Relaxed structures: AlB3N2P2

Biaxial strain was applied to AlB3N2P2 in the (0001) plane. Positive strain is tensile. Indices refer to the conventional cell of the ordered crystal (P3m1). The atoms and the rest of the lattice relaxed, so that the only stress is the imposed one.

AlB3N2P2 (P3m1), relaxed in r2SCAN+D3(BJ) (VASP):
{"group": "P3m1", "cell": {"a": 2.604, "c": 14.765}, "sites": [["Al", "1b", "1/3", "2/3", 0.3044], ["B", "1a", 0, 0, 0.0594], ["B", "1a", 0, 0, 0.5202], ["B", "1b", "1/3", "2/3", 0.7408], ["N", "1b", "1/3", "2/3", 0.5198], ["N", "1c", "2/3", "1/3", 0.7396], ["P", "1b", "1/3", "2/3", 0.9644], ["P", "1c", "2/3", "1/3", 0.1515]]}

AlB3N2P2 (P3m1), -2.4% biaxial strain in the (0001) plane, relaxed in r2SCAN+D3(BJ) (VASP):
{"group": "P3m1", "cell": {"a": 2.541, "c": 14.775}, "sites": [["Al", "1b", "1/3", "2/3", 0.3047], ["B", "1a", 0, 0, 0.0598], ["B", "1a", 0, 0, 0.5202], ["B", "1b", "1/3", "2/3", 0.7402], ["N", "1b", "1/3", "2/3", 0.5198], ["N", "1c", "2/3", "1/3", 0.739], ["P", "1b", "1/3", "2/3", 0.963], ["P", "1c", "2/3", "1/3", 0.1533]]}

AlB3N2P2 (P3m1), -2.4% biaxial strain in the (0001) plane, relaxed in PBE+D3(BJ) (VASP):
{"group": "P3m1", "cell": {"a": 2.542, "c": 14.479}, "sites": [["Al", "1b", "1/3", "2/3", 0.3121], ["B", "1a", 0, 0, 0.0599], ["B", "1a", 0, 0, 0.5158], ["B", "1b", "1/3", "2/3", 0.7406], ["N", "1b", "1/3", "2/3", 0.516], ["N", "1c", "2/3", "1/3", 0.739], ["P", "1b", "1/3", "2/3", 0.9609], ["P", "1c", "2/3", "1/3", 0.1559]]}

AlB3N2P2 (P3m1), -1.2% biaxial strain in the (0001) plane, relaxed in r2SCAN+D3(BJ) (VASP):
{"group": "P3m1", "cell": {"a": 2.573, "c": 14.763}, "sites": [["Al", "1b", "1/3", "2/3", 0.3044], ["B", "1a", 0, 0, 0.0596], ["B", "1a", 0, 0, 0.5202], ["B", "1b", "1/3", "2/3", 0.7406], ["N", "1b", "1/3", "2/3", 0.5198], ["N", "1c", "2/3", "1/3", 0.7394], ["P", "1b", "1/3", "2/3", 0.9641], ["P", "1c", "2/3", "1/3", 0.1519]]}

AlB3N2P2 (P3m1), -1.2% biaxial strain in the (0001) plane, relaxed in PBE+D3(BJ) (VASP):
{"group": "P3m1", "cell": {"a": 2.573, "c": 14.472}, "sites": [["Al", "1b", "1/3", "2/3", 0.3114], ["B", "1a", 0, 0, 0.0599], ["B", "1a", 0, 0, 0.5157], ["B", "1b", "1/3", "2/3", 0.7411], ["N", "1b", "1/3", "2/3", 0.5158], ["N", "1c", "2/3", "1/3", 0.7395], ["P", "1b", "1/3", "2/3", 0.9619], ["P", "1c", "2/3", "1/3", 0.1547]]}

AlB3N2P2 (P3m1), +1.2% biaxial strain in the (0001) plane, relaxed in r2SCAN+D3(BJ) (VASP):
{"group": "P3m1", "cell": {"a": 2.635, "c": 14.75}, "sites": [["Al", "1b", "1/3", "2/3", 0.3008], ["B", "1a", 0, 0, 0.0593], ["B", "1a", 0, 0, 0.5209], ["B", "1b", "1/3", "2/3", 0.7424], ["N", "1b", "1/3", "2/3", 0.5204], ["N", "1c", "2/3", "1/3", 0.7411], ["P", "1b", "1/3", "2/3", 0.9662], ["P", "1c", "2/3", "1/3", 0.1489]]}

AlB3N2P2 (P3m1), +1.2% biaxial strain in the (0001) plane, relaxed in PBE+D3(BJ) (VASP):
{"group": "P3m1", "cell": {"a": 2.636, "c": 14.457}, "sites": [["Al", "1b", "1/3", "2/3", 0.3117], ["B", "1a", 0, 0, 0.0598], ["B", "1a", 0, 0, 0.515], ["B", "1b", "1/3", "2/3", 0.7416], ["N", "1b", "1/3", "2/3", 0.5152], ["N", "1c", "2/3", "1/3", 0.7401], ["P", "1b", "1/3", "2/3", 0.9631], ["P", "1c", "2/3", "1/3", 0.1536]]}

AlB3N2P2 (P3m1), +2.4% biaxial strain in the (0001) plane, relaxed in r2SCAN+D3(BJ) (VASP):
{"group": "P3m1", "cell": {"a": 2.666, "c": 14.754}, "sites": [["Al", "1b", "1/3", "2/3", 0.2956], ["B", "1a", 0, 0, 0.0593], ["B", "1a", 0, 0, 0.5221], ["B", "1b", "1/3", "2/3", 0.7434], ["N", "1b", "1/3", "2/3", 0.5217], ["N", "1c", "2/3", "1/3", 0.7422], ["P", "1b", "1/3", "2/3", 0.9687], ["P", "1c", "2/3", "1/3", 0.147]]}

AlB3N2P2 (P3m1), +2.4% biaxial strain in the (0001) plane, relaxed in PBE+D3(BJ) (VASP):
{"group": "P3m1", "cell": {"a": 2.667, "c": 14.417}, "sites": [["Al", "1b", "1/3", "2/3", 0.3053], ["B", "1a", 0, 0, 0.0597], ["B", "1a", 0, 0, 0.5164], ["B", "1b", "1/3", "2/3", 0.7442], ["N", "1b", "1/3", "2/3", 0.5165], ["N", "1c", "2/3", "1/3", 0.7427], ["P", "1b", "1/3", "2/3", 0.9659], ["P", "1c", "2/3", "1/3", 0.1494]]}

AlB3N2P2 (P3m1), +2.4% biaxial strain in the (0001) plane, other dimensions held, relaxed in r2SCAN+D3(BJ) (VASP):
{"group": "P3m1", "cell": {"a": 2.666, "c": 14.763}, "sites": [["Al", "1b", "1/3", "2/3", 0.2954], ["B", "1a", 0, 0, 0.0594], ["B", "1a", 0, 0, 0.5222], ["B", "1b", "1/3", "2/3", 0.7432], ["N", "1b", "1/3", "2/3", 0.5216], ["N", "1c", "2/3", "1/3", 0.7421], ["P", "1b", "1/3", "2/3", 0.9688], ["P", "1c", "2/3", "1/3", 0.1472]]}

AlB3N2P2 (P3m1), +2.4% biaxial strain in the (0001) plane, other dimensions held, relaxed in PBE+D3(BJ) (VASP):
{"group": "P3m1", "cell": {"a": 2.667, "c": 14.464}, "sites": [["Al", "1b", "1/3", "2/3", 0.3042], ["B", "1a", 0, 0, 0.0598], ["B", "1a", 0, 0, 0.5162], ["B", "1b", "1/3", "2/3", 0.7447], ["N", "1b", "1/3", "2/3", 0.5163], ["N", "1c", "2/3", "1/3", 0.7432], ["P", "1b", "1/3", "2/3", 0.9665], ["P", "1c", "2/3", "1/3", 0.1491]]}
